Crystal record: CuY2ScN (P4/mmm)

This crystal was derived from MgY2ScN (P4/mmm) by replacing Mg by Cu.

r2SCAN: meta-GGA DFT (our DFT code), gave the structure
PBEsol: plane-wave DFT (our DFT code), relaxed for itself

Computing times, on virtual CPUs of a shared AMD EPYC server
Method | k-points | One run
r2SCAN (our DFT code) | 8×8×9 | 33 s on 1 CPU
PBEsol (our DFT code) | 8×8×9 | 20 s on 1 CPU
r2SCAN+D3(BJ)-ATM (our DFT code) | 8×8×9 | 66 s on 1 CPU
HSE06 (our DFT code) | 7×7×7 | 36 s on 4 CPUs
sX-LDA (VASP) | 6×6×8 | not given
One run is the wall time to compute the 5-atom cell from scratch, at fixed geometry with those k-points, plus any analysis of its bands, orbitals and charges, which differs between methods. sX-LDA (VASP) takes its exact exchange from every second k-point along each axis.

A machine-learned potential finds that this structure, once disturbed, distorts and gains at least 68 meV per atom. The plasma energy is the unscreened one, from the bands' slopes on the Fermi surface, which was sampled on a fine grid of its own, and not on the k-mesh. It is not the plasmon's energy, which is shifted by transitions between bands. Among metals that have been measured, Drude fits to optical data mostly come within 10% of such values for simple and noble metals. They are up to about 40% lower for transition metals and their compounds, and lower still for strongly correlated ones. The mean over directions is a root mean square. The product ρλ of resistivity and mean free path follows from the Fermi surface alone, which was sampled on a fine grid of its own, and not on the k-mesh. It assumes one mean free path λ for all electrons, and gives neither ρ nor λ by itself. The smaller it is, the less resistivity a thin film's or wire's surfaces add. As a guide to real films it is rough: among metals that have been measured, fits to resistivity against thickness match it for some, and are larger for most, at times tenfold. The mean over directions is a harmonic one.

The crystal is tetragonal (P4/mmm). Its primitive cell in extended XYZ format, in Å:
5
Lattice="4.8291 0 0 0 4.8291 0 0 0 4.2321" pbc="T T T"
N 0 0 2.116
Cu 2.415 2.415 0
Sc 0 0 0
Y 0 2.415 2.116
Y 2.415 0 2.116

Formation energy (eV/atom): r2SCAN gives −0.848, PBEsol gives −0.785
Volume per atom (Å³): r2SCAN gives 19.74, PBEsol gives 19.13
Drude plasma energy (mean over directions), in eV: r2SCAN gives 2.60, PBEsol gives 3.07
Resistivity times mean free path, ρλ (mean over directions), in 10⁻¹⁶ Ω m²: r2SCAN gives 25.8, PBEsol gives 17.5

It has no band gap in r2SCAN, and the states at the Fermi level are mainly Y d and Sc d. It has none in HSE06 or sX-LDA either.

At 0 K, PBEsol finds no imaginary vibration at the zone centre, though the machine-learned potential PET-OMAD-S finds it unstable, with imaginary vibration in a supercell of 80 atoms (down to 86i cm⁻¹).